Relaxed structures: Co2BiO6

Films of Co2BiO6 with (11-20) faces were cut to different thicknesses. Each has the bulk's composition, and bare surfaces. Indices refer to the conventional cell of the ordered crystal (P-31m). The in-plane lattice was held at the bulk's, and all atoms relaxed.

The (11-20) surface of Co2BiO6 (P-31m), 4.9 Å film, spin-polarized, relaxed in r2SCAN:
18
Lattice="4.6092 0 0 0 8.4258 0 0 0 17.2818" pbc="T T F"
O 1.548 2.598 6.478
O 1.548 5.828 6.478
O 1.484 0 6.692
Bi 0.296 4.213 7.266
Co 2.21 1.387 7.491
Co 2.21 7.039 7.491
O 3.347 0 8.107
O 3.344 2.615 8.33
O 3.344 5.811 8.33
O 1.266 1.598 8.952
O 1.266 6.828 8.952
O 1.263 4.213 9.174
Co 2.399 2.826 9.791
Co 2.399 5.6 9.791
Bi 4.313 0 10.016
O 3.125 4.213 10.59
O 3.061 1.615 10.804
O 3.061 6.811 10.804

The (11-20) surface of Co2BiO6 (P-31m), 4.9 Å film, spin-polarized, relaxed in PBEsol:
18
Lattice="4.6831 0 0 0 8.4361 0 0 0 17.2818" pbc="T T F"
O 1.48 2.585 6.491
O 1.48 5.851 6.491
O 1.451 0 6.748
Bi 0.29 4.218 7.368
Co 2.209 1.4 7.494
Co 2.209 7.036 7.494
O 3.358 0 8.039
O 3.386 2.606 8.267
O 3.386 5.83 8.267
O 1.297 1.612 9.015
O 1.297 6.824 9.015
O 1.325 4.218 9.243
Co 2.474 2.818 9.788
Co 2.474 5.618 9.788
Bi 4.394 0 9.914
O 3.232 4.218 10.534
O 3.203 1.633 10.79
O 3.203 6.803 10.79

The (11-20) surface of Co2BiO6 (P-31m), 7.3 Å film, spin-polarized, relaxed in PBEsol (doubtful):
27
Lattice="4.6831 0 0 0 8.4361 0 0 0 19.7171" pbc="T T F"
O 1.521 2.612 6.504
O 1.521 5.824 6.504
O 1.458 0 6.723
Co 2.277 1.406 7.444
Co 2.277 7.03 7.444
Bi 0.164 4.218 7.466
O 3.428 0 7.888
O 3.419 2.588 8.329
O 3.419 5.848 8.329
O 1.343 1.587 8.964
O 1.343 6.85 8.964
O 1.333 4.218 9.232
Bi 0 0 9.859
Co 2.342 2.794 9.859
Co 2.342 5.642 9.859
O 3.35 4.218 10.485
O 3.34 1.587 10.753
O 3.34 6.85 10.753
O 1.264 2.588 11.388
O 1.264 5.848 11.388
O 1.255 0 11.829
Co 2.407 1.406 12.273
Bi 4.519 4.218 12.252
Co 2.407 7.03 12.273
O 3.226 0 12.994
O 3.162 2.612 13.213
O 3.162 5.824 13.213

The (11-20) surface of Co2BiO6 (P-31m), 9.7 Å film, spin-polarized, relaxed in PBEsol:
36
Lattice="4.6831 0 0 0 8.4361 0 0 0 22.1524" pbc="T T F"
O 1.545 2.614 6.539
O 1.545 5.822 6.539
O 1.455 0 6.735
Co 2.286 1.399 7.462
Bi 0.155 4.218 7.459
Co 2.286 7.037 7.462
O 3.44 0 7.864
O 3.482 2.55 8.351
O 3.482 5.886 8.351
O 1.435 1.517 8.993
O 1.435 6.919 8.993
O 1.382 4.218 9.188
Bi 4.563 0 9.864
Co 2.408 2.804 9.857
Co 2.408 5.632 9.857
O 3.367 4.218 10.469
O 3.393 1.629 10.849
O 3.393 6.807 10.849
O 1.291 2.589 11.304
O 1.291 5.848 11.304
O 1.317 0 11.683
Co 2.275 1.414 12.295
Bi 0.12 4.218 12.288
Co 2.275 7.022 12.295
O 3.301 0 12.964
O 3.248 2.701 13.159
O 3.248 5.735 13.159
O 1.201 1.668 13.802
O 1.201 6.768 13.802
O 1.243 4.218 14.289
Bi 4.528 0 14.693
Co 2.397 2.819 14.69
Co 2.397 5.617 14.69
O 3.228 4.218 15.417
O 3.138 1.604 15.613
O 3.138 6.832 15.613
